Relaxed structures: Pd2Pt4Ge3

Films of Pd2Pt4Ge3 with (010) faces were cut to different thicknesses. Each has the bulk's composition, and bare surfaces. Indices refer to the conventional cell of the ordered crystal (Amm2). On the hexagonal axes of the simpler crystal in which Pd and Pt aren't told apart, (010) is of the type {10-10}. The in-plane lattice was held at the bulk's, and all atoms relaxed.

The (010) surface of Pd2Pt4Ge3 (Amm2), 5.8 Å film, relaxed in PBE (Quantum ESPRESSO):
9
Lattice="6.7087 0 0 0 3.6587 0 0 0 17.5588" pbc="T T F"
Pd 4.929 1.829 6.682
Ge 6.691 0 6.875
Pt 2.416 0 7.224
Pt 4.973 0 8.779
Pt 0.641 1.829 8.779
Ge 3.211 1.829 8.779
Pt 2.416 0 10.334
Ge 6.691 0 10.684
Pd 4.929 1.829 10.877

The (010) surface of Pd2Pt4Ge3 (Amm2), 11.5 Å film, relaxed in PBE (Quantum ESPRESSO):
18
Lattice="6.7087 0 0 0 3.6587 0 0 0 23.3248" pbc="T T F"
Pd 4.975 1.829 6.703
Ge 0.067 0 6.792
Pt 2.544 0 7.209
Pt 0.664 1.829 8.523
Ge 3.321 1.829 8.707
Pt 5.134 0 8.895
Pt 2.339 0 10.271
Ge 6.646 0 10.764
Pd 4.499 1.829 11.102
Pd 1.144 1.829 12.223
Ge 3.291 0 12.561
Pt 5.693 0 13.054
Pt 1.78 0 14.429
Ge 6.676 1.829 14.618
Pt 4.018 1.829 14.802
Pt 5.898 0 16.116
Ge 3.422 0 16.532
Pd 1.621 1.829 16.622

The (010) surface of Pd2Pt4Ge3 (Amm2), 17.3 Å film, relaxed in PBE (Quantum ESPRESSO):
27
Lattice="6.7087 0 0 0 3.6587 0 0 0 29.0907" pbc="T T F"
Pd 5.033 1.829 6.694
Ge 0.114 0 6.802
Pt 2.583 0 7.223
Pt 0.714 1.829 8.568
Ge 3.358 1.829 8.72
Pt 5.156 0 8.861
Pt 2.381 0 10.307
Ge 6.681 0 10.715
Pd 4.538 1.829 11.076
Pd 1.206 1.829 12.242
Ge 3.285 0 12.624
Pt 5.733 0 12.989
Pt 1.727 0 14.545
Pt 3.994 1.829 14.545
Ge 6.64 1.829 14.545
Pt 5.733 0 16.101
Ge 3.285 0 16.466
Pd 1.206 1.829 16.849
Pd 4.538 1.829 18.014
Ge 6.681 0 18.375
Pt 2.381 0 18.784
Pt 5.156 0 20.23
Ge 3.358 1.829 20.371
Pt 0.714 1.829 20.523
Pt 2.583 0 21.868
Ge 0.114 0 22.288
Pd 5.033 1.829 22.397
